Relaxed structures: MnN

In MnN, one Mn atom in 16 was replaced by Li or Ga. All runs used one cell of 32 atoms, in which the atoms and the lattice relaxed.

Li substituting for Mn in MnN (I4/mmm), 1 in 16, spin-polarized, relaxed in PBEsol:
{"group": "I4/mmm", "cell": {"a": 8.17, "c": 8.056}, "sites": [["Li", "2a", 0, 0, 0], ["Mn", "2b", 0, 0, 0.5], ["Mn", "4c", 0, 0.5, 0], ["Mn", "8h", 0.2455, 0.2455, 0], ["Mn", "16n", 0, 0.2476, 0.249], ["N", "4d", 0, 0.5, 0.25], ["N", "4e", 0, 0, 0.2569], ["N", "8f", 0.25, 0.25, 0.25], ["N", "8i", 0, 0.257, 0], ["N", "8j", 0, 0.25, 0.5]]}

Li substituting for Mn in MnN (I4/mmm), 1 in 16, spin-polarized, relaxed in r2SCAN:
{"group": "I4/mmm", "cell": {"a": 8.375, "c": 8.264}, "sites": [["Li", "2a", 0, 0, 0], ["Mn", "2b", 0, 0, 0.5], ["Mn", "4c", 0, 0.5, 0], ["Mn", "8h", 0.246, 0.246, 0], ["Mn", "16n", 0, 0.2483, 0.2491], ["N", "4d", 0, 0.5, 0.25], ["N", "4e", 0, 0, 0.258], ["N", "8f", 0.25, 0.25, 0.25], ["N", "8i", 0, 0.2607, 0], ["N", "8j", 0, 0.2499, 0.5]]}

Ga substituting for Mn in MnN (I4/mmm), 1 in 16, spin-polarized, relaxed in PBEsol:
{"group": "I4/mmm", "cell": {"a": 8.226, "c": 8.129}, "sites": [["Ga", "2a", 0, 0, 0], ["Mn", "2b", 0, 0, 0.5], ["Mn", "4c", 0, 0.5, 0], ["Mn", "8h", 0.2481, 0.2481, 0.5], ["Mn", "16n", 0, 0.2536, 0.2544], ["N", "4d", 0, 0.5, 0.25], ["N", "4e", 0, 0, 0.2525], ["N", "8f", 0.25, 0.25, 0.25], ["N", "8i", 0, 0.2509, 0], ["N", "8j", 0, 0.2512, 0.5]]}

Ga substituting for Mn in MnN (I4/mmm), 1 in 16, spin-polarized, relaxed in r2SCAN:
{"group": "I4/mmm", "cell": {"a": 8.453, "c": 8.284}, "sites": [["Ga", "2a", 0, 0, 0], ["Mn", "2b", 0, 0, 0.5], ["Mn", "4c", 0, 0.5, 0], ["Mn", "8h", 0.2491, 0.2491, 0], ["Mn", "16n", 0, 0.2512, 0.2522], ["N", "4d", 0, 0.5, 0.25], ["N", "4e", 0, 0, 0.2532], ["N", "8f", 0.25, 0.25, 0.25], ["N", "8i", 0, 0.2471, 0], ["N", "8j", 0, 0.2471, 0.5]]}
